Relaxed structures: TiCoNi4Al4

Films of TiCoNi4Al4 with (010) faces were cut to different thicknesses. Each has the bulk's composition, and bare surfaces. Indices refer to the conventional cell of the ordered crystal (Cm). The in-plane lattice was held at the bulk's, and all atoms relaxed.

TiCoNi4Al4 (Cm), relaxed in PBEsol:
{"group": "Cm", "cell": {"a": 12.177, "b": 4.069, "c": 5.001, "beta": 105.86}, "sites": [["Al", "2a", 0.1006, 0.5, 0.9032], ["Al", "2a", 0.2015, 0, 0.2992], ["Al", "2a", 0.2988, 0.5, 0.7037], ["Al", "2a", 0.3992, 0, 0.0965], ["Co", "2a", 0.3025, 0.5, 0.2073], ["Ni", "2a", 0.1026, 0.5, 0.4026], ["Ni", "2a", 0.1992, 0, 0.8032], ["Ni", "2a", 0.4006, 0, 0.5943], ["Ni", "2a", 0.4972, 0.5, 0.9959], ["Ti", "2a", 0.4977, 0.5, 0.4941]]}

TiCoNi4Al4 (Cm), relaxed in r2SCAN+rVV10:
{"group": "Cm", "cell": {"a": 12.174, "b": 4.066, "c": 4.997, "beta": 105.78}, "sites": [["Al", "2a", 0.101, 0.5, 0.9052], ["Al", "2a", 0.2014, 0, 0.2963], ["Al", "2a", 0.2983, 0.5, 0.701], ["Al", "2a", 0.3992, 0, 0.0951], ["Co", "2a", 0.1976, 0, 0.7931], ["Ni", "2a", 0.0032, 0, 0.0042], ["Ni", "2a", 0.0995, 0.5, 0.4072], ["Ni", "2a", 0.3007, 0.5, 0.1961], ["Ni", "2a", 0.3971, 0, 0.5966], ["Ti", "2a", 0.0019, 0, 0.5053]]}

The (010) surface of TiCoNi4Al4 (Cm), 4.1 Å film, relaxed in r2SCAN:
20
Lattice="11.8592 -0.0047 0 -0.711 4.9568 0 0 0 15.0362" pbc="T T F"
Al 3.151 2.934 6.347
Al 1.04 1.015 6.385
Al 7.995 2.051 6.357
Al 10.082 3.924 6.383
Ti 5.302 4.929 6.499
Ni 3.443 0.431 6.626
Ni 10.422 1.442 6.633
Ni 0.706 3.505 6.598
Ni 5.566 2.462 6.719
Co 7.677 4.545 6.685
Ni 11.14 4.938 8.317
Ni 6.991 1.025 8.438
Co 2.103 2.069 8.351
Ni 9.018 2.907 8.41
Ni 4.137 3.922 8.402
Ti -0.272 2.453 8.536
Al 9.436 0.453 8.689
Al 4.508 1.448 8.652
Al 6.615 3.491 8.65
Al 1.71 4.532 8.678

The (010) surface of TiCoNi4Al4 (Cm), 4.1 Å film, relaxed in PBEsol:
20
Lattice="11.832 0.0003 0 -0.7073 4.9508 0 0 0 15.0362" pbc="T T F"
Al 7.97 2.057 6.341
Al 3.154 2.931 6.323
Al 1.028 1.029 6.37
Al 10.066 3.908 6.376
Ti 5.301 4.921 6.521
Ni 3.434 0.43 6.633
Ni 10.378 1.423 6.641
Ni 0.727 3.527 6.6
Ni 5.553 2.457 6.73
Co 7.658 4.549 6.701
Co 2.096 2.073 8.335
Ni 11.115 4.933 8.306
Ni 6.997 1.052 8.436
Ni 8.996 2.906 8.403
Ni 4.108 3.898 8.395
Ti -0.261 2.445 8.515
Al 9.424 0.456 8.712
Al 4.504 1.432 8.66
Al 6.591 3.505 8.665
Al 1.7 4.531 8.694

The (010) surface of TiCoNi4Al4 (Cm), 4.1 Å film, relaxed in r2SCAN+rVV10:
20
Lattice="11.8351 -0.0046 0 -0.7095 4.9462 0 0 0 15.0362" pbc="T T F"
Al 7.975 2.052 6.34
Al 3.148 2.921 6.329
Al 1.035 1.019 6.376
Al 10.065 3.911 6.375
Ti 5.291 4.919 6.501
Ni 3.434 0.425 6.633
Ni 10.392 1.43 6.64
Ni 0.715 3.508 6.603
Ni 5.555 2.457 6.724
Co 7.664 4.54 6.691
Co 2.101 2.069 8.345
Ni 11.118 4.928 8.312
Ni 6.987 1.032 8.432
Ni 8.997 2.895 8.403
Ni 4.119 3.906 8.396
Ti -0.272 2.448 8.534
Al 9.42 0.445 8.706
Al 4.502 1.44 8.66
Al 6.598 3.49 8.659
Al 1.703 4.527 8.696

The (010) surface of TiCoNi4Al4 (Cm), 6.1 Å film, relaxed in r2SCAN:
30
Lattice="11.8592 -0.0047 0 -0.711 4.9568 0 0 0 17.0708" pbc="T T F"
Al 8.007 2.022 6.411
Al 10.092 3.972 6.429
Ti 5.292 4.936 6.377
Al 1.045 0.98 6.464
Al 3.139 2.955 6.457
Ni 3.47 0.472 6.622
Ni 10.434 1.473 6.606
Ni 0.689 3.466 6.6
Co 7.641 4.516 6.637
Ni 5.581 2.469 6.65
Al 9.385 0.505 8.535
Ni 6.919 0.921 8.535
Al 4.506 1.475 8.535
Co 2.076 1.996 8.535
Ti -0.328 2.466 8.535
Ni 9.06 2.986 8.535
Al 6.643 3.453 8.535
Ni 4.213 3.985 8.535
Al 1.747 4.459 8.535
Ni -0.7 4.955 8.535
Ni 3.47 0.472 10.448
Ni 5.581 2.469 10.42
Co 7.641 4.516 10.433
Ni 10.434 1.473 10.464
Ni 0.689 3.466 10.471
Al 1.045 0.98 10.607
Al 3.139 2.955 10.613
Al 10.092 3.972 10.642
Al 8.007 2.022 10.66
Ti 5.292 4.936 10.694

The (010) surface of TiCoNi4Al4 (Cm), 6.1 Å film, relaxed in PBEsol:
30
Lattice="11.832 0.0003 0 -0.7073 4.9508 0 0 0 17.0708" pbc="T T F"
Al 7.988 2.02 6.403
Al 10.073 3.967 6.429
Ti 5.291 4.925 6.391
Al 1.039 0.988 6.462
Al 3.136 2.959 6.451
Ni 3.465 0.478 6.621
Ni 10.409 1.476 6.609
Ni 5.566 2.459 6.648
Ni 0.692 3.471 6.601
Co 7.617 4.508 6.641
Al 9.366 0.513 8.535
Ni 6.905 0.919 8.535
Al 4.498 1.472 8.535
Co 2.07 2 8.535
Ti -0.321 2.466 8.535
Ni 9.041 2.988 8.535
Al 6.624 3.444 8.535
Ni 4.206 3.983 8.535
Al 1.742 4.458 8.535
Ni -0.702 4.949 8.535
Ni 3.465 0.478 10.45
Ni 5.566 2.459 10.423
Co 7.617 4.508 10.429
Ni 10.409 1.476 10.461
Ni 0.692 3.471 10.47
Al 1.039 0.988 10.608
Al 3.136 2.959 10.619
Al 10.073 3.967 10.642
Al 7.988 2.02 10.667
Ti 5.291 4.925 10.679

The (010) surface of TiCoNi4Al4 (Cm), 6.1 Å film, relaxed in r2SCAN+rVV10:
30
Lattice="11.8351 -0.0046 0 -0.7095 4.9462 0 0 0 17.0708" pbc="T T F"
Al 7.992 2.019 6.406
Al 10.071 3.963 6.424
Ti 5.28 4.926 6.377
Al 1.042 0.977 6.46
Al 3.133 2.948 6.453
Ni 3.465 0.47 6.625
Ni 10.413 1.47 6.61
Ni 0.687 3.458 6.603
Co 7.625 4.506 6.639
Ni 5.569 2.463 6.653
Al 9.366 0.503 8.535
Ni 6.906 0.922 8.535
Al 4.496 1.473 8.535
Co 2.071 1.991 8.535
Ti -0.328 2.461 8.535
Ni 9.042 2.979 8.535
Al 6.629 3.446 8.535
Ni 4.204 3.978 8.535
Al 1.743 4.449 8.535
Ni -0.7 4.943 8.535
Ni 3.465 0.47 10.445
Ni 5.569 2.463 10.417
Co 7.625 4.506 10.432
Ni 10.413 1.47 10.461
Ni 0.687 3.458 10.467
Al 1.042 0.977 10.61
Al 3.133 2.948 10.617
Al 10.071 3.963 10.646
Al 7.992 2.019 10.664
Ti 5.28 4.926 10.693

The (010) surface of TiCoNi4Al4 (Cm), 8.1 Å film, relaxed in r2SCAN:
40
Lattice="11.8592 -0.0047 0 -0.711 4.9568 0 0 0 19.1054" pbc="T T F"
Al 8.004 2.041 6.42
Al 3.152 2.943 6.441
Al 10.083 3.974 6.431
Ti 5.296 4.944 6.38
Al 1.05 0.964 6.458
Ni 3.47 0.458 6.62
Ni 10.421 1.465 6.617
Ni 0.695 3.458 6.597
Ni 5.59 2.477 6.66
Co 7.649 4.536 6.662
Ni 6.939 0.953 8.533
Al 4.507 1.479 8.529
Co 2.061 1.985 8.532
Ti -0.335 2.464 8.483
Ni 4.186 3.97 8.517
Al 1.748 4.462 8.543
Al 9.387 0.497 8.583
Ni 9.061 2.995 8.557
Al 6.639 3.465 8.553
Ni -0.691 4.95 8.561
Ni 3.486 0.519 10.548
Ni 5.594 2.469 10.544
Al 3.102 2.978 10.522
Al 1.065 0.989 10.552
Ni 10.471 1.489 10.588
Al 8.033 1.981 10.562
Ni 0.654 3.434 10.571
Al 10.081 3.955 10.576
Co 7.636 4.461 10.573
Ti 5.239 4.94 10.622
Ni 0.016 0 12.445
Co 2.075 2.06 12.443
Ni 6.98 0.978 12.508
Ni 9.044 2.934 12.485
Ni 4.136 3.946 12.488
Al 6.624 3.44 12.647
Al 9.437 0.462 12.663
Al 4.509 1.498 12.674
Ti -0.278 2.468 12.725
Al 1.719 4.522 12.684

The (010) surface of TiCoNi4Al4 (Cm), 8.1 Å film, relaxed in PBEsol:
40
Lattice="11.832 0.0003 0 -0.7073 4.9508 0 0 0 19.1054" pbc="T T F"
Al 7.984 2.041 6.413
Al 3.149 2.945 6.435
Al 10.062 3.967 6.429
Ti 5.295 4.934 6.396
Al 1.045 0.973 6.453
Ni 3.466 0.462 6.621
Ni 10.395 1.465 6.621
Ni 0.699 3.463 6.599
Ni 5.575 2.469 6.664
Co 7.625 4.532 6.665
Ni 6.922 0.958 8.531
Al 4.5 1.475 8.537
Co 2.056 1.985 8.529
Ti -0.328 2.461 8.483
Ni 4.182 3.968 8.513
Al 1.744 4.457 8.546
Al 9.368 0.505 8.587
Ni 9.041 2.996 8.551
Al 6.621 3.466 8.56
Ni -0.692 4.942 8.551
Al 1.059 0.99 10.544
Al 3.099 2.98 10.518
Ni 3.479 0.52 10.553
Ni 10.452 1.492 10.592
Al 8.013 1.982 10.559
Ni 5.577 2.466 10.554
Ni 0.653 3.433 10.574
Al 10.062 3.95 10.568
Co 7.619 4.461 10.576
Ti 5.234 4.936 10.622
Co 2.062 2.056 12.44
Ni -0.695 4.944 12.441
Ni 6.968 0.988 12.506
Ni 9.028 2.937 12.484
Ni 4.125 3.94 12.484
Al 9.418 0.47 12.67
Al 4.5 1.491 12.676
Ti -0.268 2.459 12.709
Al 6.607 3.449 12.651
Al 1.714 4.517 12.691

The (010) surface of TiCoNi4Al4 (Cm), 8.1 Å film, relaxed in r2SCAN+rVV10:
40
Lattice="11.8351 -0.0046 0 -0.7095 4.9462 0 0 0 19.1054" pbc="T T F"
Al 7.988 2.037 6.416
Al 3.145 2.936 6.439
Al 10.063 3.965 6.427
Ti 5.284 4.933 6.382
Al 1.047 0.964 6.455
Ni 3.465 0.457 6.624
Ni 10.4 1.463 6.622
Ni 0.694 3.452 6.602
Ni 5.578 2.47 6.663
Co 7.633 4.525 6.664
Ni 6.925 0.952 8.533
Al 4.498 1.476 8.532
Co 2.057 1.981 8.533
Ti -0.334 2.459 8.486
Ni 4.177 3.961 8.518
Al 1.744 4.453 8.546
Al 9.369 0.496 8.585
Ni 9.043 2.988 8.556
Al 6.625 3.457 8.555
Ni -0.69 4.939 8.56
Ni 3.48 0.517 10.549
Ni 5.582 2.464 10.544
Al 3.096 2.971 10.52
Al 1.062 0.987 10.55
Ni 10.449 1.486 10.587
Al 8.016 1.978 10.558
Ni 0.653 3.427 10.572
Al 10.061 3.947 10.573
Co 7.62 4.452 10.572
Ti 5.229 4.93 10.618
Co 2.071 2.055 12.441
Ni -0.695 4.946 12.442
Ni 6.966 0.977 12.502
Ni 9.027 2.928 12.48
Ni 4.128 3.938 12.483
Al 6.61 3.435 12.65
Al 9.417 0.461 12.666
Al 4.501 1.495 12.678
Ti -0.279 2.462 12.722
Al 1.716 4.513 12.689
